Computed properties of Ga4SSe3Te2 (R3m)

Ga4SSe3Te2 was modelled from Sb4SSe3Te2 (R3m; itself made from Sb2Te3 by substitution) by replacing Sb by In, then replacing In by Ga.

Our DFT code relaxed the cell in r2SCAN+D3(BJ), with our DFT code's soft PAW datasets, plane waves to 500 eV, Gaussian smearing of 0.1 eV. A copy was also relaxed with the hybrid HSE06+D3(BJ) (our DFT code) and rVV10 (our DFT code).

Computing times, on virtual CPUs of a shared AMD EPYC server
Method | k-points | One run
r2SCAN+D3(BJ) (our DFT code) | 9×9×9 | 4.3 min on 1 CPU
rVV10 (our DFT code) | 9×9×9 | 2.3 min on 1 CPU
r2SCAN (our DFT code) | 9×9×9 | 2.6 min on 1 CPU
MS-PBEl (VASP) | 9×9×9 | not given
HISS (our DFT code) | 5×5×5 | 63 s on 6 CPUs
HSE06+D3(BJ) (our DFT code) | 9×9×9 | 89 s on 16 CPUs
One run is the wall time to compute the 10-atom cell from scratch, at fixed geometry with those k-points, plus any analysis of its bands, orbitals and charges, which differs between methods.

A machine-learned potential finds that this structure, once disturbed, distorts and gains at least 23 meV per atom. The formation energy's elemental references include the S8 molecule. HSE06+D3(BJ) (our DFT code): In tests on layered crystals, this functional made a layer's own lattice about 1% too small, and put the layers about 3% too close. HSE06+D3(BJ) tends to make a metal's bands too wide and its moments too large, so a GGA is often nearer to measurement. The density of states is a broadened average over interpolated bands, and can be 20% or more from the value at the Fermi level itself.

Property | r2SCAN+D3(BJ) | HSE06+D3(BJ) | rVV10
Formation energy (eV/atom) | −0.428 | −0.455 | −0.325
Volume per atom (Å³) | 22.96 | 21.81 | 24.21
Density of states at E_F (states/eV per atom) | 0.24 | 0.20 | 0.32
Highest phonon at Γ (cm⁻¹) | 290 | n/a | n/a

It has no band gap in r2SCAN+D3(BJ). It has none in HSE06+D3(BJ) either.

At 0 K, r2SCAN+D3(BJ) finds it unstable, with imaginary vibration at the zone centre (down to 76i cm⁻¹).

The crystal is trigonal (R3m). Its primitive cell in POSCAR format:
Ga4SSe3Te2
1.0
1.8685 3.2363 0
-1.8685 3.2363 0
0 -2.1575 18.9822
S Se Ga Te
1 3 4 2
Direct
0.387 0.387 0.1609
0.6094 0.6094 0.8282
0.8877 0.8877 0.6631
0.5011 0.5011 0.5034
0.7016 0.7016 0.1047
0.8058 0.8058 0.4173
0.1998 0.1998 0.5993
0.2975 0.2975 0.8925
0.9995 0.9995 0.9984
0.1108 0.1108 0.3323